Relaxed structures: ZrSnS4

In ZrSnS4, one Sn atom in 4 (site 1 of 2) was replaced by Ga, Ta or Bi. All runs used one cell of 24 atoms, in which the atoms and the lattice relaxed.

ZrSnS4 (P1), relaxed in r2SCAN+D3(BJ) (our DFT code):
24
Lattice="0.0006 7.3108 0.0001 1.5991 3.6554 -6.2137 -12.2857 1.8267 0.1358" pbc="T T T"
S 1.551 3.655 -6.173
S 1.552 7.311 -6.173
Sn -6.108 7.311 -6.017
Sn -6.108 10.966 -6.017
Zr -0.126 5.481 -5.542
Zr -0.126 9.137 -5.542
S -1.782 3.656 -4.88
S -1.782 7.311 -4.88
S -4.962 5.483 -4.66
S -4.962 9.138 -4.66
S -8.056 7.311 -4.272
S -8.055 10.966 -4.272
S 0.765 1.828 -3.069
S 0.765 5.483 -3.069
Zr -6.907 5.481 -2.908
Zr -6.907 9.136 -2.908
Sn -0.891 3.656 -2.418
Sn -0.891 7.311 -2.418
S -2.564 1.828 -1.797
S -2.563 5.483 -1.797
S -5.754 3.655 -1.536
S -5.753 7.31 -1.536
S -8.857 5.483 -1.164
S -8.857 9.138 -1.164

ZrSnS4 (P1), relaxed in rVV10 (our DFT code):
24
Lattice="0.0009 7.416 0.0003 1.6311 3.7079 -6.3321 -12.1598 1.8526 0.2339" pbc="T T T"
S 1.61 3.708 -6.261
S 1.61 7.416 -6.261
Sn -6.017 7.415 -6.067
Sn -6.017 11.123 -6.067
Zr -0.09 5.562 -5.642
Zr -0.09 9.27 -5.642
S -1.754 3.708 -4.985
S -1.754 7.416 -4.984
S -4.842 5.561 -4.676
S -4.841 9.269 -4.676
S -7.976 7.415 -4.257
S -7.976 11.123 -4.256
S -11.329 3.706 -2.91
Zr -6.797 5.561 -2.897
S -11.328 7.414 -2.91
Zr -6.797 9.269 -2.897
Sn -0.854 3.708 -2.446
Sn -0.853 7.416 -2.446
S -2.566 1.854 -1.805
S -2.565 5.562 -1.804
S -5.64 3.707 -1.523
S -5.64 7.415 -1.522
S -8.795 5.561 -1.153
S -8.794 9.269 -1.152

ZrSnS4 (P1), relaxed in r2SCAN+D3(BJ)-ATM (our DFT code):
24
Lattice="-0.0005 7.317 -0.0001 1.6013 3.6585 -6.2211 -12.3717 1.8302 0.1193" pbc="T T T"
S 1.543 3.659 -6.185
S 1.543 7.317 -6.185
Sn -6.162 7.317 -6.032
Sn -6.162 10.976 -6.032
Zr -0.135 5.489 -5.551
Zr -0.135 9.148 -5.551
S -1.791 3.658 -4.89
S -1.791 7.317 -4.89
S -5.013 5.488 -4.675
S -5.013 9.147 -4.675
S -8.109 7.317 -4.288
S -8.109 10.976 -4.288
S 0.754 1.829 -3.076
S 0.754 5.488 -3.076
Zr -6.959 5.49 -2.921
Zr -6.959 9.149 -2.921
Sn -0.902 3.658 -2.423
Sn -0.903 7.317 -2.423
S -2.575 1.829 -1.802
S -2.576 5.487 -1.802
S -5.807 3.659 -1.55
S -5.807 7.318 -1.55
S -8.91 5.488 -1.174
S -8.91 9.146 -1.175

ZrSnS4 (P1), relaxed in HSE06+D3(BJ) (VASP):
24
Lattice="0.001 7.2245 -0.001 1.5798 3.6133 -6.1268 -11.8778 1.8045 0.2" pbc="T T T"
S -10.294 5.417 -5.872
Sn -5.883 7.224 -5.889
S -10.294 9.03 -5.873
Sn -5.882 10.836 -5.889
Zr -0.095 5.421 -5.462
Zr -0.094 9.034 -5.462
S -1.748 3.613 -4.814
S -1.748 7.226 -4.815
S -4.728 5.417 -4.555
S -4.727 9.03 -4.556
S -7.816 7.224 -4.167
S -7.816 10.837 -4.167
S -11.075 3.611 -2.814
Zr -6.652 5.417 -2.821
S -11.074 7.223 -2.815
Zr -6.652 9.029 -2.822
Sn -0.844 3.613 -2.378
Sn -0.843 7.225 -2.378
S -2.511 1.806 -1.779
S -2.51 5.418 -1.78
S -5.5 3.612 -1.461
S -5.499 7.224 -1.461
S -8.604 5.417 -1.109
S -8.604 9.03 -1.11

Ga substituting for Sn (site 1 of 2) in ZrSnS4 (P1), 1 in 4, relaxed in r2SCAN+D3(BJ) (our DFT code):
24
Lattice="-0.0015 7.2539 -0.0006 1.5969 3.6271 -6.2407 -12.0442 1.8159 0.1965" pbc="T T T"
S -10.46 5.443 -5.963
Sn -5.999 7.256 -6.022
Sn -6 10.883 -6.023
S -10.453 9.07 -5.909
Zr -0.168 5.406 -5.552
Zr -0.168 9.102 -5.552
S -1.812 3.627 -5.144
S -1.783 7.254 -4.861
S -4.823 5.441 -4.674
S -4.824 9.072 -4.674
S -7.915 7.256 -4.256
S -7.916 10.882 -4.257
S 0.714 1.888 -3.08
S 0.713 5.366 -3.081
Zr -6.733 5.442 -2.9
Zr -6.733 9.07 -2.899
Sn -0.857 7.254 -2.388
Ga -0.659 3.626 -2.104
S -2.41 1.938 -1.816
S -2.41 5.315 -1.816
S -5.611 3.63 -1.51
S -5.609 7.256 -1.523
S -8.716 5.443 -1.164
S -8.718 9.069 -1.167

Ga substituting for Sn (site 1 of 2) in ZrSnS4 (P1), 1 in 4, relaxed in rVV10 (our DFT code):
24
Lattice="-0.0021 7.3643 -0.0009 1.6432 3.6825 -6.3565 -11.9814 1.8445 0.3061" pbc="T T T"
Sn -5.985 7.367 -6.058
Sn -6.006 11.05 -6.054
S -10.332 5.527 -5.919
S -10.321 9.209 -5.885
Zr -0.128 5.485 -5.649
Zr -0.129 9.244 -5.65
S -1.782 3.682 -5.257
S -1.746 7.364 -4.961
S -4.739 5.521 -4.707
S -4.742 9.215 -4.705
S -7.863 7.367 -4.219
S -7.871 11.048 -4.215
S 0.775 1.911 -3.145
S 0.774 5.454 -3.146
Zr -6.603 5.528 -2.877
Zr -6.61 9.206 -2.873
Sn -0.83 7.364 -2.41
Ga -0.593 3.682 -2.116
S -2.403 1.977 -1.826
S -2.404 5.386 -1.827
S -5.532 3.686 -1.474
S -5.531 7.367 -1.492
S -8.692 5.525 -1.174
S -8.699 9.209 -1.175

Ga substituting for Sn (site 1 of 2) in ZrSnS4 (P1), 1 in 4, relaxed in r2SCAN+D3(BJ)-ATM (our DFT code):
24
Lattice="-0.0016 7.2444 -0.0015 1.6071 3.6232 -6.2554 -12.1317 1.8136 0.194" pbc="T T T"
S 1.585 3.624 -6.172
Sn -6.034 7.247 -6.038
Sn -6.032 10.87 -6.04
S -10.541 9.059 -5.936
Zr -0.175 5.399 -5.559
Zr -0.175 9.091 -5.56
S -1.822 3.623 -5.162
S -1.793 7.246 -4.872
S -4.868 5.436 -4.68
S -4.87 9.06 -4.68
S -7.964 7.247 -4.274
S -7.964 10.868 -4.277
S 0.714 1.882 -3.093
S 0.712 5.363 -3.094
Zr -6.792 5.434 -2.91
Zr -6.794 9.057 -2.908
Sn -0.863 7.245 -2.393
Ga -0.663 3.622 -2.118
S -2.416 1.939 -1.816
S -2.417 5.307 -1.817
S -5.663 3.625 -1.519
S -5.661 7.246 -1.531
S -8.767 5.436 -1.165
S -8.769 9.056 -1.167

Ga substituting for Sn (site 1 of 2) in ZrSnS4 (P1), 1 in 4, relaxed in HSE06+D3(BJ) (VASP):
24
Lattice="0.0047 7.1532 0.0008 1.5789 3.5769 -6.164 -11.6488 1.7805 0.2545" pbc="T T T"
Sn -5.787 7.148 -5.897
Sn -5.782 10.727 -5.902
S -10.039 5.357 -5.828
S -10.035 8.932 -5.772
Zr -0.136 5.334 -5.484
Zr -0.133 8.975 -5.482
S -1.77 3.578 -5.047
S -1.752 7.154 -4.808
S -4.594 5.357 -4.578
S -4.592 8.939 -4.578
S -7.673 10.727 -4.151
S -7.68 7.151 -4.149
S 0.77 1.846 -3.048
S 0.77 5.298 -3.049
Zr -6.477 5.36 -2.811
Zr -6.475 8.937 -2.812
Sn -0.805 7.151 -2.361
Ga -0.617 3.571 -2.105
S -2.361 1.913 -1.807
S -2.355 5.238 -1.804
S -5.368 3.572 -1.427
S -5.359 7.149 -1.444
S -8.469 5.362 -1.112
S -8.468 8.937 -1.115

Ta substituting for Sn (site 1 of 2) in ZrSnS4 (P1), 1 in 4, relaxed in r2SCAN+D3(BJ) (our DFT code):
24
Lattice="0.0002 7.3216 0.0007 1.6162 3.6603 -6.1607 -12.225 1.8302 0.1808" pbc="T T T"
S 1.555 3.66 -6.103
Sn -6.042 7.321 -5.925
Sn -6.041 10.981 -5.925
Zr -0.092 5.49 -5.48
Zr -0.093 9.152 -5.48
S -1.739 7.322 -4.875
S -1.767 3.661 -4.748
S -4.901 5.49 -4.549
S -4.902 9.153 -4.546
S -8.005 7.321 -4.218
S -8.004 10.982 -4.218
S 0.731 1.932 -3.041
S 0.731 5.389 -3.041
Zr -6.862 5.49 -2.844
Zr -6.867 9.152 -2.844
Ta -0.939 3.661 -2.399
Sn -0.86 7.322 -2.413
S -2.516 1.911 -1.789
S -2.516 5.412 -1.789
S -5.706 3.659 -1.473
S -5.703 7.322 -1.473
S -8.808 5.49 -1.136
S -8.815 9.151 -1.137
S -0.044 3.661 -0.088

Ta substituting for Sn (site 1 of 2) in ZrSnS4 (P1), 1 in 4, relaxed in rVV10 (our DFT code):
24
Lattice="0.0005 7.4302 0.0007 1.6612 3.7146 -6.2604 -12.2001 1.8568 0.2794" pbc="T T T"
S 1.59 3.714 -6.155
Sn -5.976 7.43 -5.973
Sn -5.963 11.144 -5.975
Zr -0.132 5.517 -5.533
Zr -0.131 9.343 -5.532
S -1.728 7.43 -4.952
S -1.775 3.715 -4.867
S -4.825 5.574 -4.548
S -4.829 9.285 -4.542
S -7.984 7.427 -4.222
S -7.977 11.147 -4.225
S 0.793 1.984 -3.111
S 0.793 5.445 -3.111
Zr -6.824 5.571 -2.842
Zr -6.843 9.288 -2.846
Sn -0.798 7.43 -2.44
Ta -0.851 3.715 -2.246
S -2.5 1.982 -1.813
S -2.5 5.449 -1.812
S -5.651 3.71 -1.472
S -5.643 7.433 -1.479
S -8.797 5.574 -1.129
S -8.814 9.284 -1.131
S -0.003 3.715 -0.034

Ta substituting for Sn (site 1 of 2) in ZrSnS4 (P1), 1 in 4, relaxed in r2SCAN+D3(BJ)-ATM (our DFT code):
24
Lattice="0.0005 7.3293 0.0015 1.617 3.6635 -6.1681 -12.3152 1.8315 0.1588" pbc="T T T"
S 1.545 3.664 -6.111
Sn -6.097 7.327 -5.944
Sn -6.096 10.992 -5.944
Zr -0.097 5.502 -5.494
Zr -0.098 9.156 -5.493
S -1.748 7.329 -4.885
S -1.78 3.664 -4.756
S -4.956 5.495 -4.568
S -4.956 9.162 -4.565
S -8.059 7.327 -4.235
S -8.059 10.993 -4.234
S 0.716 1.936 -3.046
S 0.716 5.392 -3.046
Zr -6.917 5.495 -2.859
Zr -6.921 9.16 -2.859
Ta -0.953 3.665 -2.422
Sn -0.873 7.329 -2.415
S -2.528 1.912 -1.792
S -2.528 5.418 -1.791
S -5.762 3.662 -1.488
S -5.759 7.329 -1.487
S -8.865 5.494 -1.148
S -8.87 9.159 -1.148
S -0.056 3.665 -0.09

Bi substituting for Sn (site 1 of 2) in ZrSnS4 (P1), 1 in 4, relaxed in r2SCAN+D3(BJ) (our DFT code):
24
Lattice="-0.0014 7.3561 0.0009 1.625 3.677 -6.2666 -12.2857 1.8413 0.1892" pbc="T T T"
S 1.579 3.677 -6.24
S 1.59 7.355 -6.169
Sn -6.083 7.356 -6.018
Sn -6.105 11.034 -6.012
Zr -0.109 5.516 -5.606
Zr -0.111 9.195 -5.606
S -1.767 3.678 -4.979
S -1.761 7.356 -4.928
S -4.961 9.198 -4.651
S -4.96 5.515 -4.649
S -8.026 7.358 -4.257
S -8.039 11.033 -4.25
S -11.435 7.457 -2.993
S -11.437 10.936 -2.992
Zr -6.902 5.519 -2.883
Zr -6.899 9.194 -2.879
Bi -0.851 3.678 -2.444
Sn -0.87 7.356 -2.447
S -2.604 1.752 -1.766
S -2.604 5.607 -1.766
S -5.762 3.681 -1.503
S -5.778 7.355 -1.494
S -8.852 5.515 -1.122
S -8.849 9.199 -1.118

Bi substituting for Sn (site 1 of 2) in ZrSnS4 (P1), 1 in 4, relaxed in rVV10 (our DFT code):
24
Lattice="0.0019 7.4726 0.001 1.6701 3.7358 -6.3956 -12.1113 1.8651 0.3233" pbc="T T T"
Sn -5.958 7.469 -6.062
S -10.454 5.603 -5.994
Sn -6.002 11.207 -6.047
S -10.449 9.335 -5.939
Zr -0.062 5.609 -5.709
Zr -0.057 9.336 -5.71
S -1.722 3.734 -5.086
S -1.714 7.474 -5.038
S -4.804 5.596 -4.658
S -4.802 9.343 -4.662
S -7.897 7.472 -4.226
S -7.919 11.205 -4.21
Zr -6.739 5.607 -2.855
S -11.176 7.572 -2.942
Zr -6.726 9.333 -2.851
S -11.177 11.102 -2.941
Bi -0.804 3.736 -2.477
Sn -0.801 7.473 -2.46
S -2.591 1.767 -1.763
S -2.589 5.707 -1.761
S -5.612 3.735 -1.472
S -5.643 7.467 -1.454
S -8.757 5.596 -1.102
S -8.749 9.345 -1.1

Bi substituting for Sn (site 1 of 2) in ZrSnS4 (P1), 1 in 4, relaxed in r2SCAN+D3(BJ)-ATM (our DFT code):
24
Lattice="-0.0011 7.3619 0.001 1.6265 3.6799 -6.2756 -12.3702 1.8423 0.1702" pbc="T T T"
S 1.569 3.68 -6.25
S 1.58 7.361 -6.181
Sn -6.134 7.362 -6.04
Sn -6.154 11.042 -6.034
Zr -0.118 5.521 -5.615
Zr -0.121 9.202 -5.615
S -1.776 3.682 -4.986
S -1.77 7.361 -4.938
S -5.011 5.518 -4.669
S -5.012 9.205 -4.671
S -8.078 7.363 -4.276
S -8.09 11.042 -4.27
S -11.53 7.464 -3.018
S -11.532 10.943 -3.017
Zr -6.953 5.523 -2.9
Zr -6.953 9.201 -2.896
Sn -0.88 7.362 -2.451
Bi -0.861 3.681 -2.449
S -2.614 1.752 -1.769
S -2.614 5.614 -1.769
S -5.815 3.682 -1.52
S -5.831 7.361 -1.511
S -8.904 5.518 -1.135
S -8.9 9.206 -1.132

Bi substituting for Sn (site 1 of 2) in ZrSnS4 (P1), 1 in 4, relaxed in HSE06+D3(BJ) (VASP):
24
Lattice="0.0179 7.2626 -0.0087 1.6172 3.6427 -6.1861 -11.8617 1.7857 0.2588" pbc="T T T"
S -10.239 5.423 -5.882
Sn -5.822 7.257 -5.904
Sn -5.851 10.888 -5.9
S -10.223 9.064 -5.823
Zr -0.065 5.447 -5.533
Zr -0.057 9.078 -5.528
S -1.722 3.626 -4.902
S -1.706 7.261 -4.859
S -4.702 5.431 -4.555
S -4.691 9.074 -4.564
S -7.754 7.257 -4.165
S -7.762 10.882 -4.158
S -10.955 7.341 -2.864
S -10.955 10.782 -2.886
Zr -6.625 5.439 -2.806
Zr -6.603 9.063 -2.803
Bi -0.791 3.637 -2.403
Sn -0.8 7.262 -2.407
S -2.545 1.718 -1.752
S -2.532 5.519 -1.738
S -5.485 3.621 -1.434
S -5.5 7.244 -1.422
S -8.58 5.428 -1.076
S -8.562 9.074 -1.079
